Crystal record: CuHgI4 (P-4m2)

This crystal was derived from MgHgI4 (P-4m2; itself made from HgI2 by substitution) by replacing Mg by Cu.

How was it computed?
Structure relaxed by PBE+D3(BJ) in the program GPAW.

Computing times, on virtual CPUs of a shared Intel Xeon (Granite Rapids) server
Method | k-points | One run
PBE+D3(BJ) (GPAW) | 9×9×3 | 1.9 min on 2 CPUs
r2SCAN+rVV10 (our DFT code) | 9×9×3 | not given
One run is the wall time to compute the 6-atom cell from scratch, at fixed geometry with those k-points, plus any analysis of its bands, orbitals and charges, which differs between methods.

The density of states is a broadened average over interpolated bands, and can be 20% or more from the value at the Fermi level itself. The formation energy's elemental references include the I2 molecule.

What does the calculation predict?
Method | Formation energy (eV/atom) | Volume per atom (Å³) | Density of states at E_F (states/eV per atom)
PBE+D3(BJ) | −0.455 | 35.74 | 0.75

It has no band gap in PBE+D3(BJ), and the states at the Fermi level are mainly I p and Cu d. Local-orbital vdW-DF2 in the program SIESTA disagrees on the volume per atom, giving 40.64 Å³.

Where are the atoms?
The crystal is tetragonal (P-4m2). Its primitive cell in POSCAR format:
CuHgI4
1.0
4.1906 0 0
0 4.1906 0
0 0 12.2106
Cu I Hg
1 4 1
Direct
0 0 0.5
0.5 0 0.1555
0.5 0 0.6225
0 0.5 0.3775
0 0.5 0.8445
0.5 0.5 0